Monoclinic Re3Fe2Co3 from first principles

Re3Fe2Co3 was modelled from Mn3Fe5 (Pmm2) by replacing 60% of the Fe by Co in an ordered pattern, then replacing Mn by Re.

Structure relaxed by PBEsol in our DFT code. Also run on that structure: the hybrid HSE06 (our DFT code). Relaxed separately: the machine-learned potential SevenNet-l3i5.

Computing times, on virtual CPUs of a shared AMD EPYC server
Method | k-points | One run
PBEsol (our DFT code) | 8×6×4 | 2.2 min on 4 CPUs
r2SCAN (VASP) | 8×6×4 | not given
HSE06 (our DFT code) | 8×6×4 | 11 min on 16 CPUs
HISS (our DFT code) | 8×6×4 | 7 min on 16 CPUs
SevenNet-l3i5 | n/a | under 1 s on 1 CPU
PBEsol+DMFT (w2dynamics) | 14×8×4 | not given
One run is the wall time to compute the 16-atom cell from scratch, at fixed geometry with those k-points, plus any analysis of its bands, orbitals and charges, which differs between methods. DMFT's k-points and times are for primitive cells, which can have fewer atoms, and one run covers its bands and all the iterations of its loop.

To within 0.02 Å, the relaxed crystal has the higher symmetry Pmm2. In a test of crystals so near a higher symmetry, about one in twenty had stopped over 1 meV per atom short of its minimum. HSE06 tends to make a metal's bands too wide and its moments too large, so a GGA is often nearer to measurement. The density of states is a broadened average over interpolated bands, and can be 20% or more from the value at the Fermi level itself. Bulk Re3Fe2Co3 was computed with one antiparallel order, which can lower its symmetry. At its relaxed geometry under PBEsol, the parallel order ends about 85 meV per magnetic atom higher, and no other order was tried.

data_Re3Fe2Co3
_symmetry_space_group_name_H-M 'Pm'
_symmetry_Int_Tables_number 6
_cell_length_a 2.625
_cell_length_b 4.145
_cell_length_c 8.84
_cell_angle_alpha 90
_cell_angle_beta 90.01
_cell_angle_gamma 90
loop_
_atom_site_label
_atom_site_fract_x
_atom_site_fract_y
_atom_site_fract_z
Re1 0 0 0.9796
Re2 0 0.5 0.1609
Re3 0.5 0 0.2663
Fe1 0.0003 0 0.506
Fe2 0.9996 0.5 0.6688
Co1 0.5 0 0.7381
Co2 0.5001 0.5 0.4357
Co3 0.4999 0.5 0.9048

Formation energy (eV/atom): PBEsol gives 0.058, SevenNet-l3i5 gives 0.054
Spin moment per atom (μB): PBEsol gives 0.00, HSE06 gives 0.59
Volume per atom (Å³): PBEsol gives 12.02, SevenNet-l3i5 gives 12.47
Density of states within 0.4 eV of E_F (states/eV per atom): PBEsol gives 1.03, HSE06 gives 0.51

It has no band gap in PBEsol, and the states at the Fermi level are mainly Co d, Fe d and Re d. It has none in HSE06 or HISS either. r2SCAN in our DFT code has no result, as its electronic state failed the program's own checks. Dynamical mean-field theory (PBEsol+DMFT in w2dynamics; U = 7.3 eV and J = 0.88 eV on Co d; U = 6.6 eV and J = 0.82 eV on Fe d) describes the paramagnet at 600 K. Such results depend on U and J. The paramagnet is a metal whose quasiparticles are damped, so its mass enhancement is rough. It has a mass enhancement of 2.2 and unscreened d moments of up to 1.5 μB.

In PBEsol it is unstable against its elements.